Relaxed structures: AgBiNH

In AgBiNH, every Ag atom was replaced by Na, Cu or Au. Each began in the structure of AgBiNH, and the atoms and the lattice relaxed within its symmetry.

AuBiNH (R3m), held on the lattice of AgBiNH, relaxed in rev-vdW-DF2 (VASP):
{"group": "R3m", "cell": {"a": 3.357, "c": 19.541}, "sites": [["Au", "3a", 0, 0, 0.2781], ["Bi", "3a", 0, 0, 0.7706], ["H", "3a", 0, 0, 0.9547], ["N", "3a", 0, 0, 0.4965]]}
